Magnetic moments of TaFeB3 (Cmcm)

The starting structure is that of VCoB3 (Cmcm), with Co replaced by Fe, and V replaced by Ta.

Method
VASP relaxed the atoms and the lattice in PBE, with PBE PAW potentials (B, Fe_pv, Ta_pv), a 520 eV cutoff, Gaussian smearing of 0.1 eV and 9×8×8 k-points along the computed cell's own vectors. The spins are collinear and spin–orbit coupling is left out, so no moment has an orbital part. An atom's moment is the part within a sphere round it, so the atoms' moments needn't add up to the cell's. In a test, such moments on V to Ni lay typically 0.2 to 0.4 μB from measured ordered moments. In a test, a search of spin orders like the one below ended with antiparallel spins for three in four known antiferromagnets, and with parallel ones for seven in eight ferromagnets.

Computing times, on virtual CPUs of a shared server
Method | k-points | Work | Runs | Total CPU time
PBE (VASP) | 9×8×8 | 1 cell of 10 atoms, relaxed | 6 | 84 min
A total includes any relaxation, mostly from another method's geometry, and further runs for band edges, spin states, other properties or references, whose cells and meshes can differ.

The PBE formation energy is against the pure elements, each relaxed by the same method, and has no fitted corrections. In a test on known compounds, such values lay typically 0.05 eV per atom from measured enthalpies, and over 0.18 in one case of ten. It doesn't show whether the crystal is stable against other compounds.

Results
Property | Method and value
Net spin moment of the 10-atom cell | PBE gives 1.12 μB
Formation energy | PBE gives −0.575 eV/atom
Volume | PBE gives 8.76 Å³ per atom

In PBE the state given has parallel spins, and no gap or one of under 0.1 eV. Its spins started with sizes of 3 μB on Fe. The crystal was first relaxed from a start with parallel spins, and two other patterns of signs were then tried at that geometry. The first state is the one given. The nearest other had antiparallel spins that cancel, and lay 3 meV per atom of Fe above it. So small a difference leaves the true order open. The relaxation kept the symmetry of the atoms and their starting spins. Any distortions of under 0.02 Å were then averaged out.

Structure
The crystal is orthorhombic, Cmcm (No. 63), with a = 3.226 Å, b = 17.877 Å, c = 3.038 Å. These and the sites are of the conventional cell, and the computed one has 10 atoms.

Element | Site | Position | Spin moment in PBE (μB)
B | 4c | 0, 0.6299, 1/4 | −0.01
B | 4c | 0, 0.5256, 1/4 | −0.01
B | 4c | 0, 0.3174, 1/4 | −0.02
Fe | 4c | 0, 0.2035, 1/4 | 0.61
Ta | 4c | 0, 0.0769, 3/4 | 0.00